Crystal record: Co2Ni2InSnSb2 (Pmm2)

Co2Ni2InSnSb2 was derived from CoNiInSb (Pmc21; itself made from NiSi by substitution) by replacing 50% of the In by Sn in an ordered pattern.

Structure relaxed by r2SCAN in our DFT code. Relaxed separately: the hybrid HSE06 (our DFT code) and PBEsol (our DFT code).

Computing times, on virtual CPUs of a shared AMD EPYC server
Method | k-points | One run
r2SCAN (our DFT code) | 9×5×7 | 1.9 min on 1 CPU
PBEsol (our DFT code) | 9×5×7 | 62 s on 1 CPU
r2SCAN+rVV10 (our DFT code) | 9×5×7 | 68 s on 1 CPU
r2SCAN-L (VASP) | 9×5×7 | not given
HSE06 (our DFT code) | 7×4×6 | 3.1 min on 4 CPUs
HISS (our DFT code) | 7×4×6 | 1.7 min on 4 CPUs
PBEsol+DMFT (w2dynamics) | 10×8×6 | not given
One run is the wall time to compute the 8-atom cell from scratch, at fixed geometry with those k-points, plus any analysis of its bands, orbitals and charges, which differs between methods. DMFT's k-points and times are for primitive cells, which can have fewer atoms, and one run covers its bands and all the iterations of its loop.

The properties listed below are for a state with no moment on Co or Ni. HSE06 tends to make a metal's bands too wide and its moments too large, so a GGA is often nearer to measurement. The density of states is a broadened average over interpolated bands, and can be 20% or more from the value at the Fermi level itself.

The crystal is orthorhombic (Pmm2). Its primitive cell in extended XYZ format, in Å:
8
Lattice="0 3.8883 0 6.7385 0 0 0 0 -5.1522" pbc="T T T"
Co 0.031 0 -2.571
Co 0.031 0 -0.005
Ni 3.342 1.944 -2.594
Ni 3.342 1.944 -5.134
Sn 1.059 1.944 -3.864
In 5.627 1.944 -1.288
Sb 2.211 0 -1.288
Sb 4.573 0 -3.864

Property | Method and value
Formation energy (eV/atom) | r2SCAN gives −0.052, HSE06 gives −0.021, PBEsol gives −0.161
Volume per atom (Å³) | r2SCAN gives 16.87, HSE06 gives 16.68, PBEsol gives 16.59
Bulk modulus (GPa) | r2SCAN gives 129, HSE06 gives 129, PBEsol gives 134
Density of states within 0.4 eV of E_F (states/eV per atom) | r2SCAN gives 0.69, HSE06 gives 0.35, PBEsol gives 0.76
Shear modulus (GPa) | r2SCAN gives 56, HSE06 gives 54, PBEsol gives 56

It has no band gap in r2SCAN. It has none in HSE06 or HISS either. The machine-learned potential SevenNet-0 disagrees on the shear modulus, giving 34 GPa. Dynamical mean-field theory (PBEsol+DMFT in w2dynamics; U = 7.3 eV and J = 0.88 eV on Co d; U = 8.5 eV and J = 0.93 eV on Ni d; a static U of 2 eV on Sb p) describes the paramagnet at 600 K. Such results depend on U and J, and some true Mott insulators stay metals. The paramagnet is a Fermi liquid. It has a mass enhancement of 1.4 and no large unscreened d moment.

At 0 K, PBEsol finds no imaginary vibration at the zone centre. Its r2SCAN energy of mixing from CoNiInSb and CoNiSnSb in the Pmma structure is +19 meV/atom.